W2TeO9 (P-3m1)

W2TeO9 was modelled from W2MoO9 (P-3m1; itself made from WO3 by substitution) by replacing Mo by Te.

We optimised the atoms and lattice with plane-wave PBEsol in VASP, keeping the symmetry. We then ran the hybrid HSE06@PBE (GPAW) on the result. For comparison we relaxed it with the machine-learned potential MACE-MPA-0.

Computing times, on virtual CPUs of a shared server
Method | k-points | One run
PBEsol (VASP) | 7×7×5 | not given
HSE06@PBE (GPAW) | 4×4×3 | 4.5 min on 6 CPUs
MACE-MPA-0 | n/a | under 1 s on 1 CPU
One run is the wall time to compute the 12-atom cell from scratch, at fixed geometry with those k-points, plus any analysis of its bands, orbitals and charges, which differs between methods.

A machine-learned potential finds that this structure, once disturbed, distorts and gains at least 17 meV per atom. Spin-orbit coupling is left out of the properties listed below, though the crystal holds Te and W.

The crystal is trigonal (P-3m1). Its primitive cell in fractional coordinates:
a, b, c = 5.37, 5.37, 6.574 Å; α, β, γ = 90°, 90°, 120°
O 0 0.5 0
O 0.8337 0.6673 0.6673
O 0.8337 0.1663 0.6673
O 0.3327 0.1663 0.6673
O 0.1663 0.3327 0.3327
O 0.1663 0.8337 0.3327
O 0.6673 0.8337 0.3327
O 0.5 0 0
O 0.5 0.5 0
Te 0 0 0.5
W 0.6667 0.3333 0.8326
W 0.3333 0.6667 0.1674

Te has 6 O at 1.90 Å; W has 6 O at 1.90 Å.

Band gap (eV): PBEsol gives 1.75, HSE06@PBE gives 3.51
Formation energy (eV/atom): PBEsol gives −1.755
Volume per atom (Å³): PBEsol gives 13.68, MACE-MPA-0 gives 14.20
Bulk modulus (GPa): MACE-MPA-0 gives 183
Harmonic-mean electron mass (m_e): PBEsol gives 0.607

In PBEsol the gap is indirect; the valence edge is mainly O p; the conduction edge is mainly W d.

At 0 K, MACE-MPA-0 finds it unstable, with imaginary vibration in a supercell of 48 atoms (down to 80i cm⁻¹).